Trigonal AlBPSb from first principles

The starting structure is that of AlP (F-43m), with 1/2 of the P replaced by Sb and 1/2 of the Al replaced by B in one ordered arrangement.

The geometry is from rev-vdW-DF2 (VASP, 520 eV cutoff) under symmetry constraints.

Computing times, on virtual CPUs of a shared server
Method | k-points | One run
rev-vdW-DF2 (VASP) | 13×13×13 | 2.2 min on 1 CPU
r2SCAN (VASP) | 13×13×13 | 4.2 min on 2 CPUs
One run is the wall time to compute the 4-atom cell from scratch, at fixed geometry with those k-points, plus any analysis of its bands, orbitals and charges, which differs between methods.

A machine-learned potential finds that this structure, once disturbed, distorts and gains at least 43 meV per atom. The formation energy's elemental references include orthorhombic P.

The crystal is trigonal (R3m). Its primitive cell in extended XYZ format, in Å:
4
Lattice="-3.1606 0 0 1.5803 -2.7371 0 1.5803 0.9124 8.6024" pbc="T T T"
B 1.58 -0.912 4.51
Al 0 -1.825 7.586
P 0 -1.825 5.12
Sb -1.58 -0.912 2.138

B has 3 P at 1.92 and 1 Sb at 2.37 Å.

Property | rev-vdW-DF2
Formation energy (eV/atom) | 0.034
Volume per atom (Å³) | 18.60

It has no band gap in rev-vdW-DF2.

In rev-vdW-DF2 it is unstable against its elements.